Monoclinic Sr3AgPd2Zn3Ga3 from first principles

Sr3AgPd2Zn3Ga3 was modelled from SrPdZnGa (R3m) by replacing 33.3% of the Pd by Ag in an ordered pattern.

We optimised the atoms and lattice with plane-wave r2SCAN in our DFT code, keeping the symmetry. For comparison we relaxed it with the hybrid HSE06 (our DFT code) and PBEsol (our DFT code).

Computing times, on virtual CPUs of a shared AMD EPYC server
Method | k-points | One run
r2SCAN (our DFT code) | 6×6×6 | 3.2 min on 2 CPUs
PBEsol (our DFT code) | 6×6×6 | 2.6 min on 1 CPU
r2SCAN (our DFT code, second run) | 6×6×6 | 94 s on 2 CPUs
HSE06 (our DFT code) | 6×6×6 | 1.7 min on 12 CPUs
One run is the wall time to compute the 12-atom cell from scratch, at fixed geometry with those k-points, plus any analysis of its bands, orbitals and charges, which differs between methods.

HSE06 tends to make a metal's bands too wide and its moments too large, so a GGA is often nearer to measurement. The density of states is a broadened average over interpolated bands, and can be 20% or more from the value at the Fermi level itself.

Monoclinic, Cm (No. 8), with a = 7.657 Å, b = 13.241 Å, c = 6.039 Å, β = 115.0°
Zn 2a (0.855, 0, 0.558), 4b (0.351, 0.1679, 0.557)
Ga 4b (0.140, 0.3324, 0.414), 2a (0.133, 0, 0.411)
Sr 4b (0.339, 0.3292, 0.007), 2a (0.325, 0, 0.001)
Ag 2a (0.532, 0, 0.598)
Pd 4b (0.025, 0.1666, 0.574)

At 0 K, r2SCAN finds no imaginary vibration at the zone centre.

Property | Method and value
Formation energy (eV/atom) | r2SCAN gives −0.469, HSE06 gives −0.481, PBEsol gives −0.426
Volume per atom (Å³) | r2SCAN gives 23.13, HSE06 gives 23.72, PBEsol gives 22.55
Bulk modulus (GPa) | PBEsol gives 55
Density of states within 0.4 eV of E_F (states/eV per atom) | r2SCAN gives 0.43, HSE06 gives 0.35, PBEsol gives 0.48
Shear modulus (GPa) | PBEsol gives 18
Debye temperature from elasticity (K) | PBEsol gives 206

It has no band gap in r2SCAN. It has none in HSE06 either. VdW-DF2 in the program VASP disagrees on the volume per atom, giving 25.62 Å³.